Relaxed structures: Na6ZnGe2

Films of Na6ZnGe2 with (010) faces were cut to different thicknesses. Each has the bulk's composition, and bare surfaces. The in-plane lattice was held at the bulk's, and all atoms relaxed.

The (010) surface of Na6ZnGe2 (C2/m), 5.2 Å film, relaxed in r2SCAN (VASP):
18
Lattice="8.9553 0.0395 0 -1.7049 9.5167 0 0 0 15.5942" pbc="T T F"
Na 6.219 0.947 6.232
Na 1.032 8.61 6.232
Na 0.204 2.854 6.293
Na 7.046 6.702 6.293
Na 3.352 3.226 6.603
Na 3.898 6.33 6.603
Ge 6.096 3.716 7.402
Ge 1.154 5.84 7.402
Zn 0 0 7.581
Zn -0.852 4.758 8.013
Ge 2.006 1.082 8.193
Ge 5.244 8.474 8.193
Na 4.751 1.572 8.991
Na 2.5 7.984 8.991
Na 7.898 1.944 9.301
Na -0.648 7.612 9.301
Na 1.884 3.851 9.362
Na 5.366 5.705 9.362

The (010) surface of Na6ZnGe2 (C2/m), 5.2 Å film, relaxed in PBEsol (VASP):
18
Lattice="8.9629 0.0127 0 -1.7349 9.538 0 0 0 15.5942" pbc="T T F"
Na 6.208 0.911 6.235
Na 1.02 8.64 6.235
Na 0.155 2.91 6.279
Na 7.073 6.641 6.279
Na 3.358 3.201 6.561
Na 3.869 6.35 6.561
Ge 6.109 3.675 7.425
Ge 1.119 5.876 7.425
Zn 0 0 7.497
Zn -0.867 4.769 8.097
Ge 1.986 1.107 8.169
Ge 5.242 8.444 8.169
Na 4.737 1.581 9.033
Na 2.491 7.97 9.033
Na 7.941 1.872 9.315
Na -0.713 7.679 9.315
Na 1.887 3.871 9.359
Na 5.341 5.68 9.359

The (010) surface of Na6ZnGe2 (C2/m), 7.8 Å film, relaxed in r2SCAN (VASP):
27
Lattice="8.9553 0.0395 0 -1.7049 9.5167 0 0 0 18.1885" pbc="T T F"
Na -0.021 2.064 6.087
Na 7.272 7.492 6.087
Na 3.05 3.341 6.336
Na 4.201 6.215 6.336
Ge 6.085 3.547 6.649
Zn -0.852 4.758 6.646
Ge 1.166 6.009 6.649
Na 6.289 0.494 6.866
Na 0.962 9.062 6.866
Zn 0 0 9.094
Ge 1.875 1.426 9.094
Na 4.677 2.144 9.094
Na 7.851 2.802 9.094
Na 1.578 4.337 9.094
Na 5.673 5.219 9.094
Na -0.601 6.754 9.094
Na 2.573 7.412 9.094
Ge 5.375 8.131 9.094
Na 6.289 0.494 11.322
Na 0.962 9.062 11.322
Ge 6.085 3.547 11.54
Zn -0.852 4.758 11.543
Ge 1.166 6.009 11.54
Na 3.05 3.341 11.852
Na 4.201 6.215 11.852
Na -0.021 2.064 12.102
Na 7.272 7.492 12.102

The (010) surface of Na6ZnGe2 (C2/m), 7.8 Å film, relaxed in PBEsol (VASP):
27
Lattice="8.9629 0.0127 0 -1.7349 9.538 0 0 0 18.1885" pbc="T T F"
Na 0.005 2.04 6.165
Na 7.223 7.511 6.165
Na 3.069 3.313 6.336
Na 4.159 6.238 6.336
Ge 6.079 3.525 6.643
Zn -0.867 4.769 6.64
Ge 1.149 6.025 6.643
Na 6.28 0.453 6.857
Na 0.948 9.098 6.857
Zn 0 0 9.094
Ge 1.863 1.443 9.094
Na 4.667 2.127 9.094
Na 7.83 2.799 9.094
Na 1.588 4.35 9.094
Na 5.639 5.201 9.094
Na -0.602 6.751 9.094
Na 2.561 7.423 9.094
Ge 5.365 8.108 9.094
Na 6.28 0.453 11.332
Na 0.948 9.098 11.332
Ge 6.079 3.525 11.545
Zn -0.867 4.769 11.549
Ge 1.149 6.025 11.545
Na 3.069 3.313 11.853
Na 4.159 6.238 11.853
Na 0.005 2.04 12.024
Na 7.223 7.511 12.024

The (010) surface of Na6ZnGe2 (C2/m), 10.4 Å film, relaxed in r2SCAN (VASP):
36
Lattice="8.9553 0.0395 0 -1.7049 9.5167 0 0 0 20.7827" pbc="T T F"
Na 0.089 2.18 6.295
Na 7.161 7.376 6.295
Na 3.094 3.345 6.522
Na 4.157 6.212 6.522
Na 6.268 0.579 6.598
Na 0.983 8.978 6.598
Ge 6.071 3.569 6.761
Zn -0.852 4.758 6.771
Ge 1.179 5.987 6.761
Zn 0 0 8.823
Ge 1.917 1.398 8.818
Ge 5.334 8.158 8.818
Na 4.798 1.858 9.023
Na 2.452 7.698 9.023
Na 7.782 2.849 9.157
Na -0.532 6.707 9.157
Na 1.651 4.423 9.306
Na 5.599 5.134 9.306
Na 6.452 0.375 11.477
Na 0.799 9.181 11.477
Na 0.321 1.949 11.625
Na 6.929 7.607 11.625
Na 3.305 2.939 11.76
Na 3.946 6.617 11.76
Ge 6.186 3.399 11.965
Zn -0.852 4.758 11.959
Ge 1.064 6.157 11.965
Zn 0 0 14.012
Ge 2.032 1.229 14.022
Ge 5.218 8.327 14.022
Na 1.835 4.219 14.185
Na 5.415 5.337 14.185
Na 5.009 1.453 14.261
Na 2.241 8.103 14.261
Na 8.014 2.618 14.488
Na -0.763 6.938 14.488

The (010) surface of Na6ZnGe2 (C2/m), 10.4 Å film, relaxed in PBEsol (VASP):
36
Lattice="8.9629 0.0127 0 -1.7349 9.538 0 0 0 20.7827" pbc="T T F"
Na 0.075 2.149 6.299
Na 7.153 7.402 6.299
Na 3.1 3.321 6.496
Na 4.128 6.229 6.496
Na 6.271 0.52 6.608
Na 0.957 9.031 6.608
Ge 6.072 3.528 6.741
Ge 1.156 6.022 6.741
Zn -0.867 4.769 6.751
Zn 0 0 8.842
Ge 1.904 1.427 8.825
Ge 5.324 8.124 8.825
Na 4.8 1.837 9.035
Na 2.428 7.714 9.035
Na 7.782 2.829 9.149
Na -0.554 6.722 9.149
Na 1.65 4.45 9.29
Na 5.577 5.1 9.29
Na 6.445 0.331 11.492
Na 0.783 9.219 11.492
Na 0.313 1.953 11.634
Na 6.915 7.598 11.634
Na 3.295 2.945 11.747
Na 3.933 6.606 11.747
Zn -0.867 4.769 11.941
Ge 6.191 3.355 11.958
Ge 1.037 6.196 11.958
Zn 0 0 14.031
Ge 2.023 1.253 14.042
Ge 5.205 8.297 14.042
Na 1.824 4.262 14.175
Na 5.404 5.289 14.175
Na 4.996 1.46 14.287
Na 2.232 8.09 14.287
Na 8.02 2.633 14.483
Na -0.792 6.918 14.483
